Relaxed structures: In2Al2PSb3

In In2Al2PSb3, every P atom was replaced by N or As. Each began in the structure of In2Al2PSb3, and the atoms and the lattice relaxed within its symmetry.

In2Al2NSb3 (R3m), unstable to distortion according to a learned potential, relaxed in r2SCAN (our DFT code):
{"group": "R3m", "cell": {"a": 4.225, "c": 41.998}, "sites": [["Al", "3a", 0, 0, 0.4841], ["Al", "3a", 0, 0, 0.764], ["In", "3a", 0, 0, 0.005], ["In", "3a", 0, 0, 0.2418], ["N", "3a", 0, 0, 0.44], ["Sb", "3a", 0, 0, 0.1757], ["Sb", "3a", 0, 0, 0.7008], ["Sb", "3a", 0, 0, 0.9386]]}

In2Al2NSb3 (R3m), unstable to distortion according to a learned potential, relaxed in PBEsol (our DFT code):
{"group": "R3m", "cell": {"a": 4.182, "c": 42.034}, "sites": [["Al", "3a", 0, 0, 0.4837], ["Al", "3a", 0, 0, 0.7648], ["In", "3a", 0, 0, 0.0048], ["In", "3a", 0, 0, 0.2414], ["N", "3a", 0, 0, 0.4395], ["Sb", "3a", 0, 0, 0.1757], ["Sb", "3a", 0, 0, 0.7013], ["Sb", "3a", 0, 0, 0.9388]]}

In2Al2NSb3 (R3m), unstable to distortion according to a learned potential, relaxed in GAM (VASP):
{"group": "R3m", "cell": {"a": 4.36, "c": 42.745}, "sites": [["Al", "3a", 0, 0, 0.4842], ["Al", "3a", 0, 0, 0.7633], ["In", "3a", 0, 0, 0.0056], ["In", "3a", 0, 0, 0.2423], ["N", "3a", 0, 0, 0.4407], ["Sb", "3a", 0, 0, 0.1754], ["Sb", "3a", 0, 0, 0.7002], ["Sb", "3a", 0, 0, 0.9383]]}

In2Al2NSb3 (R3m), unstable to distortion according to a learned potential, relaxed in HSE06 (our DFT code):
{"group": "R3m", "cell": {"a": 4.219, "c": 41.847}, "sites": [["Al", "3a", 0, 0, 0.2359], ["Al", "3a", 0, 0, 0.5159], ["In", "3a", 0, 0, 0.7581], ["In", "3a", 0, 0, 0.9949], ["N", "3a", 0, 0, 0.5601], ["Sb", "3a", 0, 0, 0.0614], ["Sb", "3a", 0, 0, 0.2993], ["Sb", "3a", 0, 0, 0.8244]]}

In2Al2AsSb3 (R3m), relaxed in r2SCAN (our DFT code):
{"group": "R3m", "cell": {"a": 4.413, "c": 43.421}, "sites": [["Al", "3a", 0, 0, 0.2446], ["Al", "3a", 0, 0, 0.5054], ["As", "3a", 0, 0, 0.5624], ["In", "3a", 0, 0, 0.7537], ["In", "3a", 0, 0, 0.9974], ["Sb", "3a", 0, 0, 0.0621], ["Sb", "3a", 0, 0, 0.3058], ["Sb", "3a", 0, 0, 0.8187]]}

In2Al2AsSb3 (R3m), relaxed in PBEsol (our DFT code):
{"group": "R3m", "cell": {"a": 4.396, "c": 43.214}, "sites": [["Al", "3a", 0, 0, 0.4946], ["Al", "3a", 0, 0, 0.7557], ["As", "3a", 0, 0, 0.4374], ["In", "3a", 0, 0, 0.0026], ["In", "3a", 0, 0, 0.2463], ["Sb", "3a", 0, 0, 0.1813], ["Sb", "3a", 0, 0, 0.6942], ["Sb", "3a", 0, 0, 0.9379]]}

In2Al2AsSb3 (R3m), relaxed in GAM (VASP):
{"group": "R3m", "cell": {"a": 4.523, "c": 44.407}, "sites": [["Al", "3a", 0, 0, 0.2447], ["Al", "3a", 0, 0, 0.5055], ["As", "3a", 0, 0, 0.5621], ["In", "3a", 0, 0, 0.7537], ["In", "3a", 0, 0, 0.997], ["Sb", "3a", 0, 0, 0.0622], ["Sb", "3a", 0, 0, 0.3057], ["Sb", "3a", 0, 0, 0.8191]]}

In2Al2AsSb3 (R3m), relaxed in HSE06 (our DFT code):
{"group": "R3m", "cell": {"a": 4.409, "c": 43.359}, "sites": [["Al", "3a", 0, 0, 0.2447], ["Al", "3a", 0, 0, 0.5053], ["As", "3a", 0, 0, 0.5624], ["In", "3a", 0, 0, 0.7536], ["In", "3a", 0, 0, 0.9974], ["Sb", "3a", 0, 0, 0.0621], ["Sb", "3a", 0, 0, 0.3059], ["Sb", "3a", 0, 0, 0.8186]]}

In2Al2AsSb3 (R3m), held on the lattice of In2Al2PSb3, relaxed in r2SCAN (our DFT code):
{"group": "R3m", "cell": {"a": 4.376, "c": 43.141}, "sites": [["Al", "3a", 0, 0, 0.4945], ["Al", "3a", 0, 0, 0.7555], ["As", "3a", 0, 0, 0.4375], ["In", "3a", 0, 0, 0.0026], ["In", "3a", 0, 0, 0.2462], ["Sb", "3a", 0, 0, 0.1813], ["Sb", "3a", 0, 0, 0.6943], ["Sb", "3a", 0, 0, 0.938]]}

In2Al2AsSb3 (R3m), held on the lattice of In2Al2PSb3, relaxed in PBEsol (our DFT code):
{"group": "R3m", "cell": {"a": 4.356, "c": 42.93}, "sites": [["Al", "3a", 0, 0, 0.2442], ["Al", "3a", 0, 0, 0.5055], ["As", "3a", 0, 0, 0.5627], ["In", "3a", 0, 0, 0.7539], ["In", "3a", 0, 0, 0.9974], ["Sb", "3a", 0, 0, 0.062], ["Sb", "3a", 0, 0, 0.3056], ["Sb", "3a", 0, 0, 0.8187]]}

In2Al2AsSb3 (R3m), held on the lattice of In2Al2PSb3, relaxed in GAM (VASP):
{"group": "R3m", "cell": {"a": 4.461, "c": 43.963}, "sites": [["Al", "3a", 0, 0, 0.2446], ["Al", "3a", 0, 0, 0.5056], ["As", "3a", 0, 0, 0.5622], ["In", "3a", 0, 0, 0.7538], ["In", "3a", 0, 0, 0.9971], ["Sb", "3a", 0, 0, 0.0621], ["Sb", "3a", 0, 0, 0.3055], ["Sb", "3a", 0, 0, 0.8191]]}

In2Al2AsSb3 (R3m), held on the lattice of In2Al2PSb3, relaxed in HSE06 (our DFT code):
{"group": "R3m", "cell": {"a": 4.37, "c": 43.066}, "sites": [["Al", "3a", 0, 0, 0.2445], ["Al", "3a", 0, 0, 0.5054], ["As", "3a", 0, 0, 0.5625], ["In", "3a", 0, 0, 0.7537], ["In", "3a", 0, 0, 0.9974], ["Sb", "3a", 0, 0, 0.062], ["Sb", "3a", 0, 0, 0.3058], ["Sb", "3a", 0, 0, 0.8187]]}
